Relaxed structures from a DFT study of interstitial Al in NbO2 (I41/a)

They can include metastable forms and reference structures, such as a clean host or a free molecule. Learned potentials proposed many of the starting structures, and made any amorphous part.

A periodic cell (32 Nb and 64 O atoms), relaxed in r2SCAN:
96
Lattice="-6.8629 -6.8629 -2.9952 -6.8629 6.8629 -2.9952 0 0 -11.981" pbc="T T T"
O -12.01 0.167 -16.436
O -7.032 -5.127 -15.039
O -10.638 -1.714 -14.987
O -10.125 1.712 -14.937
O -7.033 1.728 -14.917
Nb -8.713 -1.714 -14.802
Nb -5.144 -1.584 -13.652
Nb -8.59 1.876 -13.636
Nb -5.136 4.987 -13.635
O -12.007 0.342 -13.491
O -5.141 0.342 -13.467
O -5.136 3.056 -13.456
O -8.592 3.806 -13.454
O -5.156 -3.603 -13.416
O -8.571 -3.261 -13.413
O -8.583 -0.167 -13.439
Nb -12.01 -1.584 -13.303
Nb -1.851 -1.712 -12.155
Nb -5.306 -5.16 -12.14
Nb -8.421 -1.702 -12.138
O -7.239 -5.164 -11.96
O -6.49 -1.705 -11.959
O -3.777 -1.721 -11.969
O -9.949 1.721 -11.993
O -7.236 1.705 -12.003
O -3.261 1.715 -12.02
O -6.487 5.164 -12.002
O -10.465 -1.715 -11.942
Nb -11.875 1.712 -11.807
Nb -5.305 1.702 -11.824
Nb -8.419 5.16 -11.822
Nb -1.716 1.584 -10.659
O -5.134 -3.806 -10.508
O -8.59 -3.056 -10.506
O -8.585 -0.342 -10.495
O -1.719 -0.342 -10.471
O -5.143 0.167 -10.522
O -5.155 3.261 -10.549
O -8.569 3.603 -10.546
O -12.01 0.167 -10.445
Nb -8.59 -4.987 -10.327
Nb -5.136 -1.876 -10.326
Nb -8.582 1.584 -10.31
Nb -5.013 1.714 -9.16
O -7.032 -5.127 -9.048
O -10.638 -1.714 -8.997
O -6.692 -1.728 -9.045
O -3.601 -1.712 -9.025
O -3.088 1.714 -8.975
O -10.125 1.712 -8.946
O -7.033 1.728 -8.927
O -6.693 5.127 -8.923
Nb -8.713 -1.714 -8.812
Nb -5.144 -1.584 -7.662
Nb -8.59 1.876 -7.646
Nb -5.136 4.987 -7.644
O -1.715 -0.167 -7.526
O -12.007 0.342 -7.5
O -5.141 0.342 -7.477
O -5.136 3.056 -7.465
O -8.592 3.806 -7.464
O -5.156 -3.603 -7.425
O -8.571 -3.261 -7.422
O -8.583 -0.167 -7.449
Nb -12.01 -1.584 -7.313
Nb -1.851 -1.712 -6.164
Nb -5.306 -5.16 -6.149
Nb -8.421 -1.702 -6.147
O -7.239 -5.164 -5.97
O -10.465 -1.715 -5.951
O -6.49 -1.705 -5.969
O -3.777 -1.721 -5.979
O -9.949 1.721 -6.002
O -7.236 1.705 -6.012
O -3.261 1.715 -6.03
O -6.487 5.164 -6.011
Nb -11.875 1.712 -5.817
Nb -5.305 1.702 -5.833
Nb -8.419 5.16 -5.832
Nb -1.716 1.584 -4.668
O -5.155 3.261 -4.558
O -8.57 3.603 -4.556
O -5.134 -3.806 -4.517
O -8.59 -3.056 -4.516
O -8.585 -0.342 -4.504
O -1.719 -0.342 -4.481
O -5.142 0.167 -4.532
Nb -8.59 -4.987 -4.337
Nb -5.136 -1.876 -4.335
Nb -8.582 1.584 -4.319
Nb -5.013 1.714 -3.169
O -6.692 -1.728 -3.054
O -3.601 -1.712 -3.035
O -3.088 1.714 -2.984
O -6.693 5.127 -2.933
O -1.716 -0.167 -1.536

A periodic cell (1 Al, 32 Nb and 64 O atoms, charge +3), relaxed in r2SCAN:
97
Lattice="-6.8629 -6.8629 -2.9952 -6.8629 6.8629 -2.9952 0 0 -11.981" pbc="T T T"
Nb -11.558 -1.826 -16.499
O -11.911 0.264 -16.419
Nb -8.694 -1.719 -15.163
O -10.173 1.754 -15.016
Nb -8.73 4.829 -15.01
O -6.73 -1.758 -14.905
O -6.962 1.751 -14.879
O -7.031 -5.496 -14.783
O -10.645 -1.776 -14.763
Nb -8.57 1.869 -13.684
Nb -5.158 -1.907 -13.646
O -8.582 -0.206 -13.593
O -8.502 -3.127 -13.465
O -5.122 0.156 -13.53
Al -6.806 6.769 -13.482
O -12.011 0.189 -13.375
O -5.121 3.147 -13.447
O -5.297 -3.875 -13.265
O -8.419 3.825 -13.299
Nb -8.489 -1.531 -12.175
Nb -5.344 1.549 -12.182
O -7.169 -5.497 -12.137
O -9.93 1.714 -12.071
O -6.558 5.425 -12.101
O -10.456 -1.748 -12.021
O -3.291 1.649 -11.992
O -3.746 -1.865 -11.933
O -6.532 -1.615 -11.947
O -7.256 1.586 -11.941
Nb -11.877 1.701 -11.859
Nb -5.192 -5.181 -11.666
O -8.497 -3.073 -10.749
O -5.298 3.056 -10.742
Nb -1.859 1.838 -10.627
O -8.642 -0.427 -10.462
O -1.712 -0.375 -10.533
O -11.967 0.141 -10.522
O -5.167 0.389 -10.493
O -8.61 3.572 -10.496
O -5.235 -3.656 -10.44
Nb -8.687 1.558 -10.354
Nb -8.609 -5.027 -10.329
Nb -5.217 -1.584 -10.325
Nb -5.25 5.014 -10.281
O -7.018 -5.152 -9.057
O -3.664 -1.662 -9.064
Nb -8.708 -2.093 -9.004
O -10.654 -1.79 -8.982
O -6.712 -1.723 -8.951
O -7.115 1.68 -9.019
O -3.186 1.776 -9.021
Nb -5.118 2.058 -9.01
O -10.133 1.669 -8.851
O -6.793 5.128 -8.886
Nb -1.718 -1.71 -8.745
Nb -8.586 -5.048 -7.711
Nb -5.156 4.98 -7.711
O -5.18 0.407 -7.559
Nb -8.574 1.491 -7.587
O -5.142 -3.609 -7.489
Nb -12.111 -1.52 -7.504
Nb -5.184 -1.513 -7.527
O -8.603 -0.42 -7.549
O -1.786 -0.176 -7.452
O -8.588 3.664 -7.506
O -11.995 0.399 -7.426
O -8.553 -3.11 -7.298
O -5.26 3.041 -7.296
Nb -8.528 5.168 -6.267
Nb -5.261 -5.182 -6.237
O -10.533 -1.683 -6.22
Nb -1.914 -1.732 -6.108
O -3.329 1.704 -6.072
O -7.201 -5.286 -6.013
O -6.563 -1.666 -5.954
O -7.22 1.658 -6.023
O -9.966 1.807 -5.954
O -6.51 5.236 -6.013
O -3.86 -1.742 -5.892
Nb -8.547 -1.717 -5.751
Nb -5.279 1.67 -5.742
O -5.301 -3.845 -4.663
O -8.377 3.824 -4.692
O -1.779 -0.223 -4.575
O -8.463 -3.358 -4.473
O -8.597 -0.122 -4.463
O -5.157 0.138 -4.424
O -5.197 3.249 -4.436
Nb -5.185 -1.888 -4.262
Nb -8.529 1.854 -4.288
Nb -4.974 1.687 -3.107
Nb -4.995 -4.858 -2.998
O -3.557 -1.766 -2.917
O -3.033 1.671 -2.949
O -6.468 5.368 -2.837
O -1.675 -0.475 -1.443
Nb -1.679 1.511 -1.38

A periodic cell (32 Nb and 64 O atoms), relaxed in HSE06:
96
Lattice="-6.8629 -6.8629 -2.9952 -6.8629 6.8629 -2.9952 0 0 -11.981" pbc="T T T"
O -12.014 0.185 -16.439
O -7.045 -5.133 -15.018
O -10.624 -1.715 -14.975
O -10.107 1.717 -14.94
O -7.046 1.725 -14.936
Nb -8.721 -1.714 -14.791
Nb -5.145 -1.574 -13.663
Nb -8.58 1.866 -13.641
Nb -5.146 4.996 -13.64
O -12.011 0.329 -13.476
O -5.147 0.329 -13.48
O -5.143 3.086 -13.473
O -8.584 3.776 -13.471
O -5.155 -3.613 -13.437
O -8.571 -3.25 -13.436
O -8.578 -0.185 -13.442
Nb -12.009 -1.574 -13.293
Nb -1.859 -1.713 -12.167
Nb -5.298 -5.149 -12.144
Nb -8.429 -1.713 -12.143
O -7.209 -5.153 -11.975
O -6.519 -1.712 -11.974
O -3.762 -1.719 -11.982
O -9.963 1.719 -11.98
O -7.207 1.712 -11.988
O -3.244 1.72 -12.019
O -6.517 5.153 -11.987
O -10.482 -1.719 -11.943
Nb -11.867 1.713 -11.795
Nb -5.297 1.713 -11.819
Nb -8.428 5.149 -11.818
Nb -1.716 1.574 -10.669
O -5.142 -3.776 -10.491
O -8.583 -3.086 -10.489
O -8.579 -0.329 -10.481
O -1.715 -0.329 -10.486
O -5.148 0.185 -10.52
O -5.155 3.25 -10.526
O -8.571 3.613 -10.525
O -12.014 0.185 -10.448
Nb -8.58 -4.996 -10.322
Nb -5.145 -1.866 -10.321
Nb -8.581 1.574 -10.299
Nb -5.005 1.714 -9.171
O -7.045 -5.133 -9.027
O -10.624 -1.715 -8.984
O -6.68 -1.725 -9.026
O -3.618 -1.717 -9.022
O -3.102 1.715 -8.987
O -10.107 1.717 -8.949
O -7.046 1.725 -8.946
O -6.681 5.133 -8.944
Nb -8.721 -1.714 -8.8
Nb -5.145 -1.574 -7.672
Nb -8.58 1.867 -7.651
Nb -5.146 4.996 -7.649
O -8.577 -0.185 -7.451
O -1.711 -0.185 -7.523
O -12.011 0.329 -7.486
O -5.147 0.329 -7.49
O -5.143 3.086 -7.482
O -8.584 3.776 -7.48
O -5.155 -3.613 -7.447
O -8.571 -3.25 -7.445
Nb -12.009 -1.574 -7.303
Nb -5.298 -5.149 -6.154
Nb -8.429 -1.713 -6.153
Nb -1.859 -1.713 -6.176
O -7.209 -5.153 -5.985
O -10.482 -1.719 -5.953
O -6.519 -1.712 -5.984
O -3.762 -1.719 -5.991
O -9.963 1.719 -5.99
O -7.207 1.712 -5.997
O -3.244 1.72 -6.028
O -6.517 5.153 -5.996
Nb -11.867 1.713 -5.805
Nb -5.297 1.713 -5.828
Nb -8.428 5.149 -5.827
Nb -1.716 1.574 -4.678
O -5.142 -3.776 -4.501
O -8.583 -3.086 -4.499
O -8.579 -0.329 -4.491
O -1.715 -0.329 -4.495
O -5.148 0.185 -4.53
O -5.155 3.25 -4.536
O -8.571 3.613 -4.534
Nb -8.58 -4.996 -4.332
Nb -5.145 -1.866 -4.33
Nb -8.581 1.574 -4.309
Nb -5.005 1.714 -3.181
O -6.68 -1.725 -3.035
O -3.618 -1.717 -3.032
O -3.102 1.715 -2.997
O -6.681 5.133 -2.954
O -1.711 -0.185 -1.533

A periodic cell (1 Al, 32 Nb and 64 O atoms, charge +3), relaxed in HSE06:
97
Lattice="-6.8629 -6.8629 -2.9952 -6.8629 6.8629 -2.9952 0 0 -11.981" pbc="T T T"
Nb -11.509 -1.915 -16.488
O -11.916 0.275 -16.406
Nb -8.708 -1.719 -15.203
O -10.186 1.719 -14.988
Nb -8.823 4.821 -14.995
O -6.982 1.791 -14.865
O -7.04 -5.467 -14.809
O -10.648 -1.742 -14.777
Nb -12.049 1.63 -14.701
Nb -5.194 -1.924 -13.703
Nb -8.576 1.873 -13.682
Nb -8.667 -4.946 -13.628
O -8.548 -3.094 -13.481
O -8.568 -0.27 -13.547
O -5.158 0.214 -13.498
Al -6.788 6.742 -13.514
O -12.05 0.194 -13.394
O -5.028 3.1 -13.419
O -5.259 -3.872 -13.292
O -8.523 3.826 -13.308
O -7.165 -5.476 -12.167
Nb -8.474 -1.47 -12.09
Nb -5.332 1.458 -12.082
O -6.576 5.375 -12.119
O -3.78 -1.866 -11.965
O -10.45 -1.721 -12.027
O -6.559 -1.668 -11.97
O -7.209 1.636 -11.986
O -3.246 1.612 -11.973
O -9.952 1.71 -12.01
Nb -11.873 1.695 -11.91
Nb -8.546 5.161 -11.747
O -8.554 -3.072 -10.716
O -5.246 3.028 -10.71
O -1.677 -0.431 -10.567
O -5.233 -3.68 -10.494
O -8.595 -0.39 -10.496
O -11.977 0.175 -10.528
O -5.184 0.329 -10.523
O -8.578 3.606 -10.508
Nb -8.627 -5.022 -10.272
Nb -5.226 -1.687 -10.273
Nb -8.626 1.628 -10.294
Nb -5.211 4.981 -10.253
O -3.19 1.776 -9.051
O -7.038 -5.128 -9.031
Nb -8.72 -2.127 -8.982
O -10.628 -1.768 -8.976
O -6.737 -1.742 -8.951
O -3.677 -1.667 -9.003
O -7.087 1.721 -8.995
Nb -5.073 2.075 -8.972
O -10.109 1.689 -8.941
O -6.769 5.1 -8.929
Nb -8.608 -5.036 -7.721
Nb -5.153 4.978 -7.74
Nb -5.218 -1.507 -7.553
Nb -8.581 1.5 -7.611
O -5.175 -3.665 -7.482
Nb -12.112 -1.502 -7.533
O -8.607 -0.354 -7.513
O -11.978 0.39 -7.488
O -5.198 0.374 -7.549
O -1.794 -0.184 -7.447
O -8.591 3.777 -7.442
O -8.586 -3.113 -7.298
O -5.196 3.055 -7.296
Nb -5.318 -5.18 -6.26
O -10.558 -1.689 -6.206
Nb -1.905 -1.716 -6.12
O -7.196 -5.272 -6.011
O -3.832 -1.745 -5.957
O -7.216 1.704 -6.007
O -3.342 1.681 -6.03
O -9.99 1.826 -5.96
O -6.485 5.218 -5.985
O -6.574 -1.704 -5.949
Nb -8.556 -1.709 -5.74
Nb -5.314 1.679 -5.728
O -5.235 -3.859 -4.683
O -8.442 3.833 -4.666
O -1.729 -0.263 -4.554
O -8.488 -3.377 -4.483
O -8.611 -0.118 -4.453
O -5.17 0.143 -4.423
O -5.18 3.248 -4.444
Nb -5.183 -1.893 -4.285
Nb -8.535 1.856 -4.253
Nb -1.698 -1.643 -3.2
Nb -4.988 1.693 -3.156
Nb -4.969 -4.828 -3.012
O -6.73 -1.796 -2.989
O -3.069 1.646 -2.951
O -3.573 -1.712 -2.928
O -6.351 5.362 -2.873
O -1.67 -0.486 -1.436
Nb -1.703 1.56 -1.343

A periodic cell (1 Al, 32 Nb and 64 O atoms, charge +2, net moment 1 μB), relaxed in HSE06:
97
Lattice="-6.8629 -6.8629 -2.9952 -6.8629 6.8629 -2.9952 0 0 -11.981" pbc="T T T"
Nb -11.53 -1.907 -16.496
O -11.92 0.311 -16.418
Nb -8.716 -1.718 -15.204
O -10.178 1.717 -14.987
Nb -8.802 4.822 -14.995
O -7.036 -5.461 -14.813
O -10.654 -1.743 -14.779
O -6.981 1.778 -14.845
Nb -12.046 1.648 -14.693
Nb -5.19 -1.912 -13.705
Nb -8.575 1.882 -13.658
Nb -8.664 -4.952 -13.636
O -8.579 -0.277 -13.551
O -8.555 -3.089 -13.475
O -5.152 0.178 -13.514
Al -6.784 6.751 -13.508
O -12.047 0.211 -13.401
O -5.025 3.132 -13.443
O -5.248 -3.864 -13.285
O -8.519 3.831 -13.298
O -7.16 -5.468 -12.164
Nb -8.468 -1.474 -12.102
Nb -5.29 1.482 -12.131
O -6.566 5.383 -12.125
O -3.76 -1.865 -11.958
O -10.453 -1.723 -12.025
O -6.563 -1.677 -11.965
O -7.288 1.617 -11.97
O -3.226 1.615 -11.986
O -9.957 1.71 -12.018
Nb -11.883 1.692 -11.867
Nb -8.555 5.163 -11.742
O -8.557 -3.077 -10.719
O -5.247 3.025 -10.714
O -1.676 -0.412 -10.557
O -5.234 -3.711 -10.486
O -8.619 -0.422 -10.483
O -11.975 0.159 -10.527
O -5.214 0.297 -10.462
O -8.599 3.618 -10.487
Nb -8.626 -5.019 -10.267
Nb -5.218 -1.616 -10.276
Nb -8.605 1.613 -10.341
Nb -5.21 4.977 -10.255
O -3.19 1.773 -9.052
O -7.038 -5.139 -9.031
Nb -8.711 -2.128 -8.991
O -10.634 -1.782 -8.971
O -3.67 -1.675 -8.995
O -10.106 1.69 -8.951
O -7.088 1.731 -9.007
Nb -5.074 2.06 -8.983
O -6.739 -1.762 -8.942
O -6.771 5.102 -8.933
Nb -8.606 -5.031 -7.715
Nb -5.155 4.969 -7.742
Nb -5.22 -1.513 -7.551
Nb -8.585 1.498 -7.636
O -5.167 -3.653 -7.485
Nb -12.1 -1.505 -7.535
O -8.608 -0.352 -7.522
O -11.978 0.381 -7.479
O -5.198 0.371 -7.537
O -1.794 -0.179 -7.443
O -8.585 3.778 -7.445
O -8.593 -3.114 -7.299
O -5.194 3.044 -7.304
Nb -5.3 -5.183 -6.253
O -10.561 -1.687 -6.215
Nb -1.908 -1.71 -6.123
O -7.192 -5.265 -6.015
O -7.213 1.7 -6.012
O -3.339 1.686 -6.018
O -9.985 1.828 -5.968
O -6.484 5.212 -5.988
O -6.58 -1.7 -5.948
O -3.832 -1.739 -5.949
Nb -8.565 -1.71 -5.747
Nb -5.321 1.676 -5.731
O -5.236 -3.858 -4.675
O -8.437 3.827 -4.667
O -8.48 -3.367 -4.48
O -1.725 -0.267 -4.546
O -8.611 -0.118 -4.455
O -5.171 0.143 -4.429
O -5.197 3.24 -4.44
Nb -5.186 -1.898 -4.285
Nb -8.528 1.856 -4.246
Nb -1.69 -1.647 -3.201
Nb -4.995 1.686 -3.148
Nb -4.963 -4.828 -3.002
O -6.732 -1.797 -2.991
O -3.57 -1.719 -2.939
O -3.069 1.648 -2.948
O -6.369 5.368 -2.873
O -1.665 -0.482 -1.448
Nb -1.689 1.561 -1.345

A periodic cell (32 Nb and 64 O atoms), relaxed in DD-RSH-CAM:
96
Lattice="-6.8629 -6.8629 -2.9952 -6.8629 6.8629 -2.9952 0 0 -11.981" pbc="T T T"
O -12.014 0.191 -16.436
O -7.049 -5.133 -15.019
O -10.619 -1.716 -14.973
O -10.102 1.717 -14.937
O -7.05 1.725 -14.935
Nb -8.719 -1.715 -14.792
Nb -5.146 -1.576 -13.661
Nb -8.579 1.862 -13.639
Nb -5.148 5 -13.638
O -12.011 0.324 -13.475
O -5.147 0.324 -13.482
O -5.143 3.092 -13.473
O -8.583 3.77 -13.471
O -5.155 -3.617 -13.436
O -8.571 -3.246 -13.434
O -8.577 -0.191 -13.439
Nb -12.01 -1.576 -13.295
Nb -1.857 -1.714 -12.165
Nb -5.293 -5.147 -12.143
Nb -8.433 -1.714 -12.142
O -7.202 -5.153 -11.976
O -6.525 -1.712 -11.975
O -3.757 -1.719 -11.983
O -9.968 1.719 -11.978
O -7.2 1.712 -11.987
O -3.238 1.72 -12.022
O -6.524 5.153 -11.986
O -10.488 -1.72 -11.94
Nb -11.869 1.714 -11.797
Nb -5.292 1.714 -11.82
Nb -8.432 5.147 -11.819
Nb -1.715 1.576 -10.667
O -5.142 -3.77 -10.491
O -8.583 -3.092 -10.489
O -8.579 -0.324 -10.48
O -1.715 -0.324 -10.487
O -5.149 0.191 -10.523
O -5.155 3.246 -10.528
O -8.571 3.617 -10.526
O -12.014 0.191 -10.445
Nb -8.578 -5 -10.324
Nb -5.147 -1.862 -10.323
Nb -8.58 1.576 -10.301
Nb -5.007 1.715 -9.17
O -7.049 -5.133 -9.029
O -10.619 -1.716 -8.983
O -6.676 -1.725 -9.027
O -3.624 -1.717 -9.025
O -3.107 1.716 -8.989
O -10.102 1.717 -8.946
O -7.05 1.725 -8.944
O -6.677 5.133 -8.943
Nb -8.719 -1.715 -8.802
Nb -5.146 -1.576 -7.67
Nb -8.579 1.862 -7.649
Nb -5.148 5 -7.647
O -1.711 -0.191 -7.526
O -12.011 0.324 -7.484
O -5.147 0.324 -7.491
O -5.143 3.092 -7.482
O -8.583 3.77 -7.481
O -5.155 -3.617 -7.445
O -8.571 -3.246 -7.444
O -8.577 -0.191 -7.449
Nb -12.01 -1.576 -7.305
Nb -5.293 -5.147 -6.152
Nb -8.433 -1.714 -6.151
Nb -1.857 -1.714 -6.174
O -7.202 -5.153 -5.985
O -6.525 -1.712 -5.984
O -3.757 -1.719 -5.993
O -9.968 1.719 -5.988
O -7.2 1.712 -5.997
O -3.238 1.72 -6.031
O -6.524 5.153 -5.996
O -10.488 -1.72 -5.95
Nb -11.869 1.714 -5.806
Nb -5.292 1.715 -5.829
Nb -8.432 5.148 -5.829
Nb -1.715 1.576 -4.676
O -5.142 -3.77 -4.5
O -8.583 -3.092 -4.499
O -8.579 -0.324 -4.49
O -1.715 -0.324 -4.497
O -5.149 0.191 -4.532
O -5.155 3.246 -4.537
O -8.571 3.617 -4.536
Nb -8.578 -5 -4.334
Nb -5.147 -1.862 -4.332
Nb -8.58 1.576 -4.311
Nb -5.007 1.715 -3.179
O -6.676 -1.725 -3.037
O -3.624 -1.717 -3.035
O -3.107 1.716 -2.998
O -6.677 5.133 -2.952
O -1.711 -0.191 -1.536

A periodic cell (1 Al, 32 Nb and 64 O atoms, charge +3), relaxed in DD-RSH-CAM:
97
Lattice="-6.8629 -6.8629 -2.9952 -6.8629 6.8629 -2.9952 0 0 -11.981" pbc="T T T"
Nb -11.507 -1.926 -16.492
O -11.926 0.278 -16.4
Nb -8.703 -1.721 -15.202
O -10.182 1.719 -14.987
Nb -8.847 4.831 -14.994
O -6.989 1.794 -14.866
O -7.046 -5.467 -14.808
O -10.647 -1.742 -14.787
Nb -12.044 1.627 -14.717
Nb -5.198 -1.917 -13.708
Nb -8.575 1.867 -13.68
Nb -8.661 -4.937 -13.628
O -8.551 -3.094 -13.483
O -8.567 -0.281 -13.537
O -5.163 0.225 -13.491
Al -6.786 6.739 -13.511
O -12.052 0.202 -13.401
O -5.023 3.1 -13.42
O -5.25 -3.87 -13.306
O -8.54 3.826 -13.318
O -7.161 -5.48 -12.182
Nb -8.478 -1.473 -12.08
Nb -5.328 1.457 -12.067
O -6.59 5.378 -12.122
O -3.795 -1.864 -11.968
O -10.457 -1.722 -12.026
O -6.569 -1.677 -11.973
O -7.201 1.646 -11.993
O -3.236 1.611 -11.971
O -9.959 1.712 -12.008
Nb -11.876 1.695 -11.913
Nb -8.553 5.157 -11.754
O -8.563 -3.075 -10.701
O -5.239 3.029 -10.699
O -1.663 -0.446 -10.577
O -5.237 -3.686 -10.502
O -8.593 -0.383 -10.508
O -11.981 0.182 -10.527
O -5.19 0.318 -10.532
O -8.581 3.61 -10.509
Nb -8.632 -5.031 -10.264
Nb -5.234 -1.704 -10.274
Nb -8.623 1.639 -10.294
Nb -5.206 4.988 -10.257
O -3.194 1.779 -9.057
O -7.045 -5.126 -9.028
Nb -8.719 -2.123 -8.977
O -10.623 -1.766 -8.971
O -3.685 -1.665 -9.013
O -7.089 1.724 -8.997
Nb -5.071 2.067 -8.968
O -6.736 -1.744 -8.949
O -10.099 1.688 -8.942
O -6.761 5.099 -8.933
Nb -8.609 -5.041 -7.714
Nb -5.154 4.985 -7.739
Nb -5.215 -1.51 -7.553
Nb -8.577 1.499 -7.611
O -5.174 -3.673 -7.478
Nb -12.105 -1.501 -7.53
O -8.603 -0.346 -7.505
O -1.795 -0.19 -7.451
O -11.975 0.389 -7.493
O -5.198 0.365 -7.546
O -8.588 3.794 -7.436
O -8.584 -3.113 -7.303
O -5.189 3.057 -7.303
Nb -5.315 -5.179 -6.255
O -10.554 -1.694 -6.199
Nb -1.898 -1.713 -6.117
O -7.19 -5.267 -6.009
O -3.826 -1.742 -5.961
O -7.213 1.707 -6.004
O -3.339 1.683 -6.025
O -9.992 1.822 -5.963
O -6.484 5.216 -5.972
O -6.569 -1.707 -5.949
Nb -8.549 -1.711 -5.742
Nb -5.313 1.683 -5.729
O -5.224 -3.86 -4.679
O -8.46 3.833 -4.654
O -8.491 -3.374 -4.484
O -1.728 -0.27 -4.546
O -8.609 -0.125 -4.451
O -5.171 0.15 -4.425
O -5.178 3.244 -4.444
Nb -5.179 -1.885 -4.292
Nb -8.537 1.847 -4.254
Nb -1.701 -1.644 -3.186
Nb -4.994 1.695 -3.155
Nb -4.966 -4.836 -3.017
O -6.724 -1.8 -2.998
O -3.075 1.649 -2.951
O -3.578 -1.712 -2.929
O -6.322 5.374 -2.871
O -1.678 -0.486 -1.429
Nb -1.705 1.568 -1.344

A periodic cell (1 Al, 32 Nb and 64 O atoms, charge +2, net moment 1 μB), relaxed in DD-RSH-CAM:
97
Lattice="-6.8629 -6.8629 -2.9952 -6.8629 6.8629 -2.9952 0 0 -11.981" pbc="T T T"
Nb -11.53 -1.914 -16.499
O -11.93 0.315 -16.415
Nb -8.709 -1.72 -15.201
O -10.175 1.714 -14.986
Nb -8.824 4.832 -14.995
O -7.042 -5.462 -14.813
O -10.652 -1.74 -14.789
O -6.988 1.782 -14.842
Nb -12.043 1.649 -14.707
Nb -5.192 -1.904 -13.709
Nb -8.575 1.876 -13.653
Nb -8.659 -4.946 -13.635
O -8.559 -3.092 -13.476
O -8.575 -0.289 -13.538
O -5.157 0.184 -13.504
Al -6.783 6.748 -13.509
O -12.05 0.221 -13.409
O -5.022 3.133 -13.443
O -5.237 -3.863 -13.299
O -8.534 3.83 -13.308
O -7.155 -5.471 -12.179
Nb -8.472 -1.48 -12.091
Nb -5.285 1.486 -12.122
O -6.578 5.387 -12.13
O -3.772 -1.862 -11.959
O -10.462 -1.723 -12.024
O -6.572 -1.687 -11.967
O -7.287 1.628 -11.972
O -3.216 1.611 -11.984
O -9.964 1.709 -12.016
Nb -11.887 1.692 -11.868
Nb -8.562 5.16 -11.75
O -8.569 -3.081 -10.704
O -5.24 3.025 -10.704
O -1.663 -0.425 -10.566
O -5.236 -3.719 -10.493
O -8.615 -0.416 -10.493
O -11.981 0.165 -10.527
O -5.222 0.285 -10.468
O -8.603 3.623 -10.489
Nb -8.63 -5.028 -10.259
Nb -5.225 -1.623 -10.278
Nb -8.604 1.625 -10.346
Nb -5.206 4.985 -10.259
O -3.196 1.773 -9.059
O -7.045 -5.136 -9.027
Nb -8.709 -2.122 -8.987
O -10.63 -1.78 -8.965
O -3.677 -1.671 -9.004
O -10.097 1.688 -8.951
O -7.093 1.736 -9.01
Nb -5.073 2.049 -8.98
O -6.737 -1.765 -8.94
O -6.763 5.1 -8.936
Nb -8.607 -5.035 -7.706
Nb -5.156 4.976 -7.739
Nb -8.583 1.498 -7.636
O -5.164 -3.658 -7.485
Nb -12.092 -1.504 -7.534
Nb -5.217 -1.517 -7.549
O -8.603 -0.343 -7.517
O -11.975 0.379 -7.483
O -5.199 0.363 -7.534
O -1.792 -0.184 -7.446
O -8.584 3.793 -7.441
O -8.592 -3.114 -7.304
O -5.187 3.045 -7.313
Nb -5.296 -5.18 -6.249
O -10.558 -1.69 -6.207
Nb -1.9 -1.708 -6.122
O -7.186 -5.258 -6.013
O -3.824 -1.735 -5.953
O -7.209 1.705 -6.009
O -3.335 1.686 -6.013
O -9.988 1.821 -5.97
O -6.483 5.208 -5.975
O -6.576 -1.704 -5.948
Nb -8.557 -1.712 -5.749
Nb -5.321 1.68 -5.735
O -5.223 -3.858 -4.67
O -8.457 3.827 -4.656
O -8.487 -3.364 -4.482
O -1.723 -0.275 -4.538
O -8.606 -0.127 -4.452
O -5.174 0.151 -4.431
O -5.193 3.235 -4.441
Nb -5.182 -1.889 -4.293
Nb -8.53 1.847 -4.245
Nb -1.692 -1.648 -3.189
Nb -5.004 1.687 -3.148
Nb -4.959 -4.836 -3.006
O -6.725 -1.803 -2.999
O -3.574 -1.717 -2.941
O -3.077 1.649 -2.946
O -6.342 5.377 -2.872
O -1.67 -0.481 -1.444
Nb -1.691 1.569 -1.348
